Relaxed structures: CdHgZnTe3

Films of CdHgZnTe3 with (010) faces were cut to different thicknesses. Each has the bulk's composition, and bare surfaces. Indices refer to the conventional cell of the ordered crystal (Cm). The in-plane lattice was held at the bulk's, and all atoms relaxed.

CdHgZnTe3 (Cm), relaxed in PBE (Quantum ESPRESSO):
{"group": "Cm", "cell": {"a": 15.2, "b": 4.579, "c": 6.501, "beta": 115.31}, "sites": [["Cd", "2a", 0.1635, 0.5, 0.6634], ["Hg", "2a", 0.3368, 0, 0.3382], ["Te", "2a", 0.0007, 0.5, 0.7761], ["Te", "2a", 0.1592, 0, 0.3969], ["Te", "2a", 0.34, 0.5, 0.0751], ["Zn", "2a", 0.4998, 0.5, 0.0003]]}

The (010) surface of CdHgZnTe3 (Cm), 4.6 Å film, relaxed in PBE (Quantum ESPRESSO):
12
Lattice="13.7404 0.0001 0 -0.001 6.5011 0 0 0 15.2895" pbc="T T F"
Te 9.033 4.561 6.247
Te 4.707 4.577 6.261
Te -0.002 4.792 6.257
Hg 2.297 3.478 7.278
Zn 6.868 3.477 7.302
Cd 11.444 3.496 7.275
Cd 4.574 0.245 8.015
Hg 9.168 0.227 8.011
Zn 13.739 0.226 7.987
Te 2.164 1.31 9.042
Te 11.578 1.326 9.028
Te 6.869 1.541 9.033

The (010) surface of CdHgZnTe3 (Cm), 6.9 Å film, relaxed in PBE (Quantum ESPRESSO):
18
Lattice="13.7404 0.0001 0 -0.001 6.5011 0 0 0 17.5789" pbc="T T F"
Te 4.729 4.813 6.291
Te 9.021 4.788 6.255
Te 13.722 5.013 6.409
Hg 2.32 3.544 6.987
Zn 6.867 3.506 7.036
Cd 11.422 3.499 6.969
Te 2.205 1.332 8.789
Te 11.514 1.337 8.789
Te 6.895 1.551 8.789
Hg 9.14 6.109 8.789
Cd 4.62 6.242 8.789
Zn 13.727 6.241 8.789
Zn 6.867 3.506 10.543
Hg 2.32 3.544 10.591
Cd 11.422 3.499 10.61
Te 13.722 5.013 11.17
Te 4.729 4.813 11.288
Te 9.021 4.788 11.324

The (010) surface of CdHgZnTe3 (Cm), 9.2 Å film, relaxed in PBE (Quantum ESPRESSO):
24
Lattice="13.7404 0.0001 0 -0.001 6.5011 0 0 0 19.8684" pbc="T T F"
Te 9.012 4.745 6.221
Te 4.735 4.767 6.233
Te 13.728 5.016 6.342
Hg 2.312 3.586 7.07
Cd 11.429 3.577 7.088
Zn 6.866 3.546 7.16
Cd 4.604 6.349 8.586
Hg 9.131 6.347 8.557
Zn 0.005 6.37 8.614
Te 2.204 1.41 8.865
Te 11.544 1.419 8.88
Te 6.864 1.627 8.945
Te 13.734 4.877 10.924
Te 4.673 4.67 10.988
Te 9.074 4.661 11.003
Hg 2.262 3.096 11.312
Zn 6.876 3.119 11.254
Cd 11.475 3.099 11.283
Zn 13.736 0.296 12.708
Cd 4.559 0.326 12.781
Hg 9.183 0.336 12.799
Te 6.858 1.766 13.526
Te 2.142 1.494 13.647
Te 11.606 1.516 13.635
